Relaxed structures: RbSnBi

In RbSnBi, one Sn atom in 8 was replaced by Al, Ga or Pb. All runs used one cell of 24 atoms, in which the atoms and the lattice relaxed.

RbSnBi (P63mc), relaxed in r2SCAN+rVV10:
{"group": "P6_3mc", "cell": {"a": 4.544, "c": 13.465}, "sites": [["Bi", "2b", "1/3", "2/3", 0.3058], ["Rb", "2b", "1/3", "2/3", 0.9995], ["Sn", "2a", 0, 0, 0.1985]]}

Al substituting for Sn in RbSnBi (P63mc), 1 in 8, spin-polarized, relaxed in r2SCAN:
{"group": "P3m1", "cell": {"a": 9.167, "c": 13.536}, "sites": [["Al", "1a", 0, 0, 0.7786], ["Bi", "1b", "1/3", "2/3", 0.1928], ["Bi", "1c", "2/3", "1/3", 0.6951], ["Bi", "3d", 0.1642, 0.3285, 0.6997], ["Bi", "3d", 0.333, 0.1665, 0.1956], ["Rb", "1b", "1/3", "2/3", 0.5069], ["Rb", "1c", "2/3", "1/3", 0.0026], ["Rb", "3d", 0.1644, 0.3288, 0.9984], ["Rb", "3d", 0.3331, 0.1666, 0.5008], ["Sn", "1a", 0, 0, 0.3013], ["Sn", "3d", 0.0022, 0.5011, 0.3008], ["Sn", "3d", 0.501, 0.0021, 0.8022]]}

Al substituting for Sn in RbSnBi (P63mc), 1 in 8, spin-polarized, relaxed in PBEsol:
{"group": "P3m1", "cell": {"a": 9.083, "c": 13.345}, "sites": [["Al", "1a", 0, 0, 0.7821], ["Bi", "1b", "1/3", "2/3", 0.1918], ["Bi", "1c", "2/3", "1/3", 0.6941], ["Bi", "3d", 0.1637, 0.3274, 0.6987], ["Bi", "3d", 0.3334, 0.1667, 0.1947], ["Rb", "1b", "1/3", "2/3", 0.5077], ["Rb", "1c", "2/3", "1/3", 0.0018], ["Rb", "3d", 0.1645, 0.3289, 0.9985], ["Rb", "3d", 0.3334, 0.1667, 0.5008], ["Sn", "1a", 0, 0, 0.3019], ["Sn", "3d", 0.0025, 0.5013, 0.3016], ["Sn", "3d", 0.5007, 0.0014, 0.8025]]}

Al substituting for Sn in RbSnBi (P63mc), 1 in 8, spin-polarized, relaxed in r2SCAN+rVV10:
{"group": "P3m1", "cell": {"a": 9.102, "c": 13.378}, "sites": [["Al", "1a", 0, 0, 0.7795], ["Bi", "1b", "1/3", "2/3", 0.1916], ["Bi", "1c", "2/3", "1/3", 0.6944], ["Bi", "3d", 0.1642, 0.3285, 0.6987], ["Bi", "3d", 0.3332, 0.1666, 0.1948], ["Rb", "1b", "1/3", "2/3", 0.5069], ["Rb", "1c", "2/3", "1/3", 0.0027], ["Rb", "3d", 0.1641, 0.3282, 0.9986], ["Rb", "3d", 0.3334, 0.1667, 0.501], ["Sn", "1a", 0, 0, 0.3021], ["Sn", "3d", 0.0025, 0.5013, 0.3015], ["Sn", "3d", 0.5009, 0.0018, 0.8029]]}

Ga substituting for Sn in RbSnBi (P63mc), 1 in 8, spin-polarized, relaxed in r2SCAN:
{"group": "P3m1", "cell": {"a": 9.171, "c": 13.49}, "sites": [["Bi", "1b", "1/3", "2/3", 0.1918], ["Bi", "1c", "2/3", "1/3", 0.6942], ["Bi", "3d", 0.1625, 0.325, 0.7006], ["Bi", "3d", 0.3333, 0.1667, 0.1952], ["Ga", "1a", 0, 0, 0.7884], ["Rb", "1b", "1/3", "2/3", 0.5088], ["Rb", "1c", "2/3", "1/3", 0.0006], ["Rb", "3d", 0.1639, 0.3278, 0.997], ["Rb", "3d", 0.333, 0.1665, 0.5009], ["Sn", "1a", 0, 0, 0.3008], ["Sn", "3d", 0.0028, 0.5014, 0.3005], ["Sn", "3d", 0.5005, 0.001, 0.8007]]}

Ga substituting for Sn in RbSnBi (P63mc), 1 in 8, spin-polarized, relaxed in PBEsol (doubtful):
{"group": "P3m1", "cell": {"a": 9.085, "c": 13.304}, "sites": [["Bi", "1b", "1/3", "2/3", 0.1913], ["Bi", "1c", "2/3", "1/3", 0.6931], ["Bi", "3d", 0.16, 0.3199, 0.6997], ["Bi", "3d", 0.334, 0.167, 0.1943], ["Ga", "1a", 0, 0, 0.7983], ["Rb", "1b", "1/3", "2/3", 0.5123], ["Rb", "1c", "2/3", "1/3", 0.9977], ["Rb", "3d", 0.1643, 0.3287, 0.9966], ["Rb", "3d", 0.3333, 0.1667, 0.5013], ["Sn", "1a", 0, 0, 0.3007], ["Sn", "3d", 0.0011, 0.5006, 0.799], ["Sn", "3d", 0.003, 0.5015, 0.3012]]}

Ga substituting for Sn in RbSnBi (P63mc), 1 in 8, spin-polarized, relaxed in r2SCAN+rVV10:
{"group": "P3m1", "cell": {"a": 9.103, "c": 13.333}, "sites": [["Bi", "1b", "1/3", "2/3", 0.1905], ["Bi", "1c", "2/3", "1/3", 0.6934], ["Bi", "3d", 0.1622, 0.3244, 0.6998], ["Bi", "3d", 0.3334, 0.1667, 0.1944], ["Ga", "1a", 0, 0, 0.7895], ["Rb", "1b", "1/3", "2/3", 0.5091], ["Rb", "1c", "2/3", "1/3", 0.0007], ["Rb", "3d", 0.1635, 0.327, 0.9971], ["Rb", "3d", 0.3332, 0.1666, 0.501], ["Sn", "1a", 0, 0, 0.3016], ["Sn", "3d", 0.0032, 0.5016, 0.3013], ["Sn", "3d", 0.5004, 0.0008, 0.8014]]}

Pb substituting for Sn in RbSnBi (P63mc), 1 in 8, relaxed in r2SCAN:
{"group": "P3m1", "cell": {"a": 9.189, "c": 13.588}, "sites": [["Bi", "1b", "1/3", "2/3", 0.1964], ["Bi", "1c", "2/3", "1/3", 0.6953], ["Bi", "3d", 0.1686, 0.3372, 0.6941], ["Bi", "3d", 0.333, 0.1665, 0.1943], ["Pb", "1a", 0, 0, 0.8041], ["Rb", "1b", "1/3", "2/3", 0.4989], ["Rb", "1c", "2/3", "1/3", 0.9991], ["Rb", "3d", 0.1689, 0.3379, 0.0015], ["Rb", "3d", 0.3329, 0.1664, 0.5014], ["Sn", "1a", 0, 0, 0.3003], ["Sn", "3d", 0.001, 0.5005, 0.8002], ["Sn", "3d", 0.5008, 0.0016, 0.3004]]}

Pb substituting for Sn in RbSnBi (P63mc), 1 in 8, relaxed in PBEsol:
{"group": "P3m1", "cell": {"a": 9.102, "c": 13.404}, "sites": [["Bi", "1b", "1/3", "2/3", 0.1958], ["Bi", "1c", "2/3", "1/3", 0.6947], ["Bi", "3d", 0.1688, 0.3376, 0.693], ["Bi", "3d", 0.3327, 0.1664, 0.1933], ["Pb", "1a", 0, 0, 0.8042], ["Rb", "1b", "1/3", "2/3", 0.4985], ["Rb", "1c", "2/3", "1/3", 0.9995], ["Rb", "3d", 0.169, 0.338, 0.0017], ["Rb", "3d", 0.3332, 0.1666, 0.5016], ["Sn", "1a", 0, 0, 0.3013], ["Sn", "3d", 0.0011, 0.5005, 0.8011], ["Sn", "3d", 0.501, 0.002, 0.3012]]}

Pb substituting for Sn in RbSnBi (P63mc), 1 in 8, relaxed in r2SCAN+rVV10:
{"group": "P3m1", "cell": {"a": 9.12, "c": 13.428}, "sites": [["Bi", "1b", "1/3", "2/3", 0.1956], ["Bi", "1c", "2/3", "1/3", 0.6945], ["Bi", "3d", 0.1684, 0.3369, 0.6933], ["Bi", "3d", 0.3329, 0.1664, 0.1933], ["Pb", "1a", 0, 0, 0.8053], ["Rb", "1b", "1/3", "2/3", 0.499], ["Rb", "1c", "2/3", "1/3", 0.9994], ["Rb", "3d", 0.1689, 0.3377, 0.0015], ["Rb", "3d", 0.333, 0.1665, 0.5014], ["Sn", "1a", 0, 0, 0.3011], ["Sn", "3d", 0.001, 0.5005, 0.8009], ["Sn", "3d", 0.5008, 0.0016, 0.3011]]}
